Tetragonal Y5Zn from first principles

The starting structure is a calculated one from the Alexandria database (agm003204209).

Structure relaxed by r2SCAN in our DFT code. Relaxed separately: PBEsol (our DFT code).

Computing times, on virtual CPUs of a shared Intel Xeon server
Method | k-points | One run
r2SCAN (our DFT code) | 10×10×3 | 74 s on 1 CPU
PBEsol (our DFT code) | 10×10×3 | 37 s on 1 CPU
SCAN (GPAW) | 10×10×3 | not given
HSE06 (our DFT code) | 8×8×3 | 94 s on 4 CPUs
One run is the wall time to compute the 6-atom cell from scratch, at fixed geometry with those k-points, plus any analysis of its bands, orbitals and charges, which differs between methods.

The plasma energy is the unscreened one, from the bands' slopes on the Fermi surface, which was sampled on a fine grid of its own, and not on the k-mesh. It is not the plasmon's energy, which is shifted by transitions between bands. Among metals that have been measured, Drude fits to optical data mostly come within 10% of such values for simple and noble metals. They are up to about 40% lower for transition metals and their compounds, and lower still for strongly correlated ones. The mean over directions is a root mean square. The resistivity is only the part that phonons cause in a perfect, ordered crystal, by the Boltzmann equation with harmonic phonons and no thermal expansion. In tests, half of 74 compounds measured 1.1 to 2 times r2SCAN's value, or 1.2 to 2.1 times PBEsol's, in part from their defects. A quarter measured more, carbides often several times as much, and a few about a third less than was computed. With a mean free path under about 3 nm a real metal's resistivity begins to saturate. That is left out, and may be why PBEsol puts titanium's and vanadium's about 25% high. Vanadium's is 60% high in r2SCAN, which makes its coupling too strong. The mean over directions is the inverse of the mean conductivity, and is near a polycrystal's value.

Property | Method and value
Formation energy (eV/atom) | r2SCAN gives −0.104, PBEsol gives −0.102
Volume per atom (Å³) | r2SCAN gives 29.88, PBEsol gives 27.95
Resistivity from phonons at 300 K (mean over directions), in μΩ cm | r2SCAN gives 101, PBEsol gives 66
Drude plasma energy (mean over directions), in eV | r2SCAN gives 2.79, PBEsol gives 3.00

It has no band gap in r2SCAN, and the states at the Fermi level are mainly Y d. It has none in HSE06 either.

At 0 K, r2SCAN finds no imaginary vibration in a supercell of 192 atoms.

Tetragonal, P4/mmm (No. 123), with a = 3.581 Å, c = 13.979 Å
Zn 1d (1/2, 1/2, 1/2)
Y 1a (0, 0, 0), 2g (0, 0, 0.3755), 2h (1/2, 1/2, 0.1837)